Relaxed structures: Ni2AsBi

Films of Ni2AsBi with (11-20) faces were cut to different thicknesses. Each has the bulk's composition, and bare surfaces. Indices refer to the conventional cell of the ordered crystal (P-6m2). The in-plane lattice was held at the bulk's, and all atoms relaxed.

Ni2AsBi (P-6m2), relaxed in PBE (CP2K):
{"group": "P-6m2", "cell": {"a": 3.877, "c": 5.386}, "sites": [["As", "1a", 0, 0, 0], ["Bi", "1d", "1/3", "2/3", 0.5], ["Ni", "2i", "2/3", "1/3", 0.2229]]}

The (11-20) surface of Ni2AsBi (P-6m2), 3.8 Å film, relaxed in PBEsol (GPAW):
8
Lattice="5.2042 0 0 0 6.6036 0 0 0 14.9031" pbc="T T F"
Bi 2.602 0.55 6.023
As 0 3.853 6.472
Ni 1.258 2.201 7.451
Ni 3.947 2.201 7.451
Ni 1.258 5.503 7.452
Ni 3.947 5.503 7.452
As 0 0.551 8.431
Bi 2.602 3.851 8.88

The (11-20) surface of Ni2AsBi (P-6m2), 3.8 Å film, relaxed in PBE (CP2K):
8
Lattice="5.3918 0 0 0 6.7119 0 0 0 14.9031" pbc="T T F"
Bi 2.696 0.558 6.005
As 0 3.916 6.475
Ni 1.287 2.238 7.45
Ni 4.105 2.238 7.45
Ni 1.287 5.594 7.453
Ni 4.105 5.594 7.453
As 0 0.56 8.429
Bi 2.696 3.914 8.898

The (11-20) surface of Ni2AsBi (P-6m2), 5.7 Å film, relaxed in PBEsol (GPAW):
12
Lattice="5.2042 0 0 0 6.6036 0 0 0 16.8062" pbc="T T F"
Bi 2.602 1.089 6.266
As 0 3.404 6.683
Ni 1.198 5.522 6.77
Ni 4.006 5.522 6.77
As 0 0.084 8.403
Ni 1.224 2.11 8.403
Ni 3.98 2.11 8.403
Bi 2.602 4.243 8.403
Ni 1.198 5.522 10.037
Ni 4.006 5.522 10.037
As 0 3.404 10.123
Bi 2.602 1.089 10.54

The (11-20) surface of Ni2AsBi (P-6m2), 5.7 Å film, relaxed in PBE (CP2K):
12
Lattice="5.3918 0 0 0 6.7119 0 0 0 16.8062" pbc="T T F"
Bi 2.696 1.089 6.217
As 0 3.46 6.681
Ni 1.21 5.617 6.755
Ni 4.181 5.617 6.755
As 0 0.094 8.403
Ni 1.25 2.147 8.403
Ni 4.142 2.147 8.403
Bi 2.696 4.318 8.403
As 0 3.46 10.125
Ni 1.21 5.617 10.051
Ni 4.181 5.617 10.051
Bi 2.696 1.089 10.589

The (11-20) surface of Ni2AsBi (P-6m2), 7.6 Å film, relaxed in PBEsol (GPAW):
16
Lattice="5.2042 0 0 0 6.6036 0 0 0 18.7092" pbc="T T F"
Bi 2.602 1.053 6.245
As 0 3.483 6.626
Ni 1.208 5.519 6.784
Ni 3.997 5.519 6.784
Ni 1.212 2.145 8.251
Ni 3.993 2.145 8.251
As 0 0.02 8.434
Bi 2.602 4.33 8.508
Bi 2.602 1.028 10.201
As 0 3.322 10.275
Ni 1.212 5.447 10.458
Ni 3.993 5.447 10.458
Ni 1.208 2.217 11.925
Ni 3.997 2.217 11.925
As 0 0.181 12.084
Bi 2.602 4.355 12.464

The (11-20) surface of Ni2AsBi (P-6m2), 7.6 Å film, relaxed in PBE (CP2K):
16
Lattice="5.3918 0 0 0 6.7119 0 0 0 18.7092" pbc="T T F"
Bi 2.696 1.056 6.174
As 0 3.551 6.578
Ni 1.222 5.618 6.767
Ni 4.17 5.618 6.767
Ni 1.235 2.174 8.199
Ni 4.157 2.174 8.199
As 0 0.02 8.447
Bi 2.696 4.398 8.505
Bi 2.696 1.042 10.205
As 0 3.376 10.262
Ni 1.235 5.53 10.51
Ni 4.157 5.53 10.51
Ni 1.222 2.262 11.942
Ni 4.17 2.262 11.942
As 0 0.196 12.131
Bi 2.696 4.412 12.536
